Relaxed structures: Ag3In

In Ag3In, every Ag atom was replaced by Cd or La. Each began in the structure of Ag3In, and the atoms and the lattice relaxed within its symmetry.

Cd3In (Pm-3m), unstable to distortion according to a learned potential, relaxed in PBE:
{"group": "Pm-3m", "cell": {"a": 4.576}, "sites": [["Cd", "3c", 0, 0.5, 0.5], ["In", "1a", 0, 0, 0]]}

La3In (Pm-3m), relaxed in PBE:
{"group": "Pm-3m", "cell": {"a": 5.078}, "sites": [["In", "1a", 0, 0, 0], ["La", "3c", 0, 0.5, 0.5]]}

Cd3In (Pm-3m), held on the lattice of Ag3In, relaxed in PBE:
{"group": "Pm-3m", "cell": {"a": 4.236}, "sites": [["Cd", "3c", 0, 0.5, 0.5], ["In", "1a", 0, 0, 0]]}
